Relaxed structures: MgScAu4Al2

One point defect at a time was put into MgScAu4Al2: Mg vacancy; Au-on-Sc antisite; Au vacancy (next to 4 Al, 6 Au, 1 Mg and 3 Sc). The perfect cell has 32 atoms. Its lattice was held, and the atoms relaxed.

MgScAu4Al2 (R-3m), relaxed in r2SCAN:
{"group": "R-3m", "cell": {"a": 4.557, "c": 22.866}, "sites": [["Al", "6c", 0, 0, 0.2507], ["Au", "6c", 0, 0, 0.1258], ["Au", "6c", 0, 0, 0.3801], ["Mg", "3b", 0, 0, 0.5], ["Sc", "3a", 0, 0, 0]]}

MgScAu4Al2 (R-3m), relaxed in PBEsol:
{"group": "R-3m", "cell": {"a": 4.539, "c": 22.712}, "sites": [["Al", "6c", 0, 0, 0.251], ["Au", "6c", 0, 0, 0.1255], ["Au", "6c", 0, 0, 0.3791], ["Mg", "3b", 0, 0, 0.5], ["Sc", "3a", 0, 0, 0]]}

A neutral Mg vacancy in MgScAu4Al2 (R-3m), 32-atom cell, relaxed in r2SCAN:
{"group": "R-3m", "cell": {"a": 9.114, "c": 22.866}, "sites": [["Al", "6c", 0, 0, 0.2473], ["Al", "18h", 0.0019, 0.501, 0.749], ["Au", "6c", 0, 0, 0.1258], ["Au", "6c", 0, 0, 0.4035], ["Au", "18h", 0.0071, 0.5035, 0.3785], ["Au", "18h", 0.0117, 0.5059, 0.1298], ["Mg", "9d", 0, 0.5, 0.5], ["Sc", "3a", 0, 0, 0], ["Sc", "9e", 0, 0.5, 0]]}

A neutral Mg vacancy in MgScAu4Al2 (R-3m), 32-atom cell, relaxed in PBEsol:
{"group": "R-3m", "cell": {"a": 9.078, "c": 22.712}, "sites": [["Al", "6c", 0, 0, 0.251], ["Al", "18h", 0.0018, 0.5009, 0.2489], ["Au", "6c", 0, 0, 0.1001], ["Au", "6c", 0, 0, 0.3739], ["Au", "18h", 0.0053, 0.5026, 0.878], ["Au", "18h", 0.015, 0.5075, 0.6295], ["Mg", "9e", 0, 0.5, 0], ["Sc", "3b", 0, 0, 0.5], ["Sc", "9d", 0, 0.5, 0.5]]}

A neutral Au-on-Sc antisite in MgScAu4Al2 (R-3m), 32-atom cell, relaxed in r2SCAN:
{"group": "R-3m", "cell": {"a": 9.114, "c": 22.866}, "sites": [["Al", "6c", 0, 0, 0.2501], ["Al", "18h", 0.0024, 0.5012, 0.7492], ["Au", "3a", 0, 0, 0], ["Au", "6c", 0, 0, 0.1295], ["Au", "6c", 0, 0, 0.3785], ["Au", "18h", 0.0004, 0.5002, 0.1263], ["Au", "18h", 0.0068, 0.5034, 0.3808], ["Mg", "3b", 0, 0, 0.5], ["Mg", "9d", 0, 0.5, 0.5], ["Sc", "9e", 0, 0.5, 0]]}

A neutral Au-on-Sc antisite in MgScAu4Al2 (R-3m), 32-atom cell, relaxed in PBEsol:
{"group": "R-3m", "cell": {"a": 9.078, "c": 22.712}, "sites": [["Al", "6c", 0, 0, 0.2503], ["Al", "18h", 0.0024, 0.5012, 0.7488], ["Au", "3a", 0, 0, 0], ["Au", "6c", 0, 0, 0.1287], ["Au", "6c", 0, 0, 0.3776], ["Au", "18h", 0, 0.5, 0.1259], ["Au", "18h", 0.0062, 0.5031, 0.38], ["Mg", "3b", 0, 0, 0.5], ["Mg", "9d", 0, 0.5, 0.5], ["Sc", "9e", 0, 0.5, 0]]}

A neutral Au vacancy (next to 4 Al, 6 Au, 1 Mg and 3 Sc) in MgScAu4Al2 (R-3m), 32-atom cell, relaxed in r2SCAN:
{"group": "R3m", "cell": {"a": 9.114, "c": 22.866}, "sites": [["Al", "3a", 0, 0, 0.2497], ["Al", "3a", 0, 0, 0.7511], ["Al", "9b", 0.0047, 0.5024, 0.7505], ["Al", "9b", 0.1685, 0.337, 0.5849], ["Au", "3a", 0, 0, 0.127], ["Au", "3a", 0, 0, 0.6088], ["Au", "3a", 0, 0, 0.8746], ["Au", "9b", 0.0043, 0.5021, 0.3805], ["Au", "9b", 0.0067, 0.5034, 0.1221], ["Au", "9b", 0.1718, 0.3436, 0.2068], ["Au", "9b", 0.1718, 0.3437, 0.9601], ["Mg", "3a", 0, 0, 0.4858], ["Mg", "9b", 0.0008, 0.5004, 0.5029], ["Sc", "3a", 0, 0, 0.0005], ["Sc", "9b", 0.0011, 0.5006, 0]]}

A neutral Au vacancy (next to 4 Al, 6 Au, 1 Mg and 3 Sc) in MgScAu4Al2 (R-3m), 32-atom cell, relaxed in PBEsol:
{"group": "R3m", "cell": {"a": 9.078, "c": 22.712}, "sites": [["Al", "3a", 0, 0, 0.2488], ["Al", "3a", 0, 0, 0.7498], ["Al", "9b", 0.0042, 0.5021, 0.2504], ["Al", "9b", 0.1679, 0.3358, 0.085], ["Au", "3a", 0, 0, 0.1129], ["Au", "3a", 0, 0, 0.3746], ["Au", "3a", 0, 0, 0.6268], ["Au", "9b", 0.0035, 0.5018, 0.6229], ["Au", "9b", 0.0036, 0.5018, 0.879], ["Au", "9b", 0.1706, 0.3411, 0.4595], ["Au", "9b", 0.1722, 0.3445, 0.7074], ["Mg", "3a", 0, 0, 0.9869], ["Mg", "9b", 0.0002, 0.5001, 0.0023], ["Sc", "3a", 0, 0, 0.5003], ["Sc", "9b", 0.0053, 0.5027, 0.5004]]}
